Computed properties of Y3Ag2AuCu3In3 (Imm2)

Y3Ag2AuCu3In3 was derived from YAgCuIn (F-43m) by replacing 33.3% of the Ag by Au in an ordered pattern.

Method
Structure relaxed by r2SCAN in a DFT program. Relaxed separately: the hybrid HSE06 and PBEsol.

Computing times, on virtual CPUs of a shared AMD EPYC server
Method | k-points | One run
r2SCAN | 7×7×7 | 4.4 min on 1 CPU
PBEsol | 7×7×7 | 2.6 min on 1 CPU
r2SCAN+D3(BJ)-ATM+SOC | 7×7×7 | 2.5 min on 6 CPUs
HSE06 | 7×7×7 | 91 s on 16 CPUs
HSE12s | 7×7×7 | 74 s on 16 CPUs
One run is the wall time to compute the 12-atom cell from scratch, at fixed geometry with those k-points, plus any analysis of its bands, orbitals and charges, which differs between methods.

HSE06 tends to make a metal's bands too wide and its moments too large, so a GGA is often nearer to measurement. The density of states is a broadened average over interpolated bands, and can be 20% or more from the value at the Fermi level itself.

Structure
The crystal is orthorhombic (Imm2). Its primitive cell in extended XYZ format, in Å:
12
Lattice="0 3.3949 3.3949 6.7893 0 0 -3.3946 6.7992 -3.4043" pbc="T T T"
Cu 5.151 1.697 1.697
Cu 1.662 5.16 1.63
Cu -1.733 5.034 -1.639
Y 0.044 0 0
Y 3.37 3.365 0.03
Y -0.024 6.829 -0.039
Au 1.672 1.697 1.697
Ag 5.107 5.096 1.694
Ag 1.712 5.098 -1.704
In 3.422 0 0
In -0.008 3.416 -0.021
In 3.386 6.778 0.011

Properties
Formation energy (eV/atom): r2SCAN gives −0.435, HSE06 gives −0.471, PBEsol gives −0.419
Volume per atom (Å³): r2SCAN gives 19.60, HSE06 gives 19.86, PBEsol gives 19.04
Bulk modulus (GPa): PBEsol gives 95
Density of states within 0.4 eV of E_F (states/eV per atom): r2SCAN gives 0.35, HSE06 gives 0.29, PBEsol gives 0.37
Shear modulus (GPa): PBEsol gives 30
Debye temperature from elasticity (K): PBEsol gives 233

It has no band gap in r2SCAN. It has none in HSE06 or HSE12s either.

Stability
At 0 K, r2SCAN finds no imaginary vibration at the zone centre.